Crystal record: V2Ni (Fmmm)

The starting structure is a calculated one from the Alexandria database (agm005541279).

Our DFT code relaxed the cell in r2SCAN, with our DFT code's soft PAW datasets, plane waves to 500 eV, Gaussian smearing of 0.1 eV. A copy was also relaxed with the hybrid HSE06 (our DFT code), PBEsol (our DFT code) and the machine-learned potential PET-OMat-S.

Computing times, on virtual CPUs of a shared AMD EPYC server
Method | k-points | One run
r2SCAN (our DFT code) | 15×15×15 | 52 s on 1 CPU
r2SCAN (GPAW) | 15×15×15 | not given
PBEsol (our DFT code) | 15×15×15 | 38 s on 1 CPU
r2SCAN (our DFT code, second run) | 15×15×15 | 31 s on 1 CPU
r2SCAN-L (VASP) | 15×15×15 | not given
HSE06 (our DFT code) | 12×12×12 | 31 s on 6 CPUs
PET-OMat-S | n/a | under 1 s on 1 CPU
One run is the wall time to compute the 3-atom cell from scratch, at fixed geometry with those k-points, plus any analysis of its bands, orbitals and charges, which differs between methods.

The properties listed below are for a state with no moment on Ni. The Fermi velocity is from interpolated bands, which at times puts it 10 to 20% too low. HSE06 tends to make a metal's bands too wide and its moments too large, so a GGA is often nearer to measurement. The density of states is a broadened average over interpolated bands, and can be 20% or more from the value at the Fermi level itself.

The crystal is orthorhombic (Fmmm). Its primitive cell in POSCAR format:
V2Ni
1.0
0.4283 -1.5615 1.92
-0.4283 1.5615 1.92
-5.2165 -3.1099 0
V Ni
2 1
Direct
0.6614 0.3386 0.6771
0.3386 0.6614 0.3229
0 0 0

At 0 K, r2SCAN finds no imaginary vibration at the zone centre.

Formation energy (eV/atom): r2SCAN gives −0.138, HSE06 gives −0.110, PBEsol gives −0.152, PET-OMat-S gives −0.142
Volume per atom (Å³): r2SCAN gives 12.13, HSE06 gives 11.98, PBEsol gives 11.93, PET-OMat-S gives 12.37
Bulk modulus (GPa): HSE06 gives 218, PBEsol gives 216, PET-OMat-S gives 188
Density of states at E_F (states/eV per atom): r2SCAN gives 0.97, HSE06 gives 0.67, PBEsol gives 0.99
Shear modulus (GPa): HSE06 gives 67, PBEsol gives 75, PET-OMat-S gives 60
Debye temperature from elasticity (K): HSE06 gives 441, PBEsol gives 463, PET-OMat-S gives 419
Highest phonon at Γ (cm⁻¹): r2SCAN gives 298, PBEsol gives 293, PET-OMat-S gives 281
Mean Fermi velocity (10⁵ m/s): r2SCAN gives 3.4, HSE06 gives 4.5, PBEsol gives 3.4

It has no band gap in r2SCAN, and the states at the Fermi level are mainly V d and Ni d. It has none in HSE06 either.